Monoclinic Cu4InGa3O8 from first principles

The starting structure is that of CuGaO2 (P6_3/mmc), with 1/4 of the Ga replaced by In in one ordered arrangement.

Structure relaxed by LDA in a DFT program. Relaxed separately: the machine-learned potential MACE-MPA-0.

Computing times, on virtual CPUs of a shared Intel Xeon (Granite Rapids) server
Method | k-points | One run
LDA | 9×5×9 | 2.7 min on 8 CPUs
MACE-MPA-0 | n/a | 1.1 s on 1 CPU
One run is the wall time to compute the 16-atom cell from scratch, at fixed geometry with those k-points, plus any analysis of its bands, orbitals and charges, which differs between methods.

The crystal is monoclinic (C2/m). Its primitive cell in POSCAR format:
Cu4InGa3O8
1.0
0.3875 -2.9866 0
1.1603 0.1505 5.1213
-11.7031 0 0
O Cu Ga In
8 4 3 1
Direct
0.9523 0.2606 0.9046
0.7069 0.373 0.4139
0.7928 0.1246 0.5856
0.5464 0.1933 0.0928
0.4536 0.8067 0.9072
0.2072 0.8754 0.4144
0.2931 0.627 0.5861
0.0477 0.7394 0.0954
0.6266 0.2749 0.2533
0.8725 0.1835 0.7451
0.1275 0.8165 0.2549
0.3734 0.7251 0.7467
0.7494 0.7488 0.4987
0 0 0
0.2506 0.2512 0.5013
0.5 0.5 0

In has 6 O at 2.11 to 2.13 Å; Ga has 6 O at 1.94 to 2.01 Å.

Property | LDA | MACE-MPA-0
Band gap (eV) | 0.91 | n/a
Formation energy (eV/atom) | −1.495 | −1.394
Volume per atom (Å³) | 11.19 | 12.23
Bulk modulus (GPa) | 172 | 127
Harmonic-mean electron mass (m_e) | 0.488 | n/a
Shear modulus (GPa) | 57 | 45
Debye temperature from elasticity (K) | 443 | 399
Highest TO phonon at Γ (cm⁻¹) | 764 | 662

In LDA the gap is indirect; the valence edge is mainly Cu d; the conduction edge is mainly O s and Cu d.

At 0 K, LDA finds no imaginary vibration at the zone centre.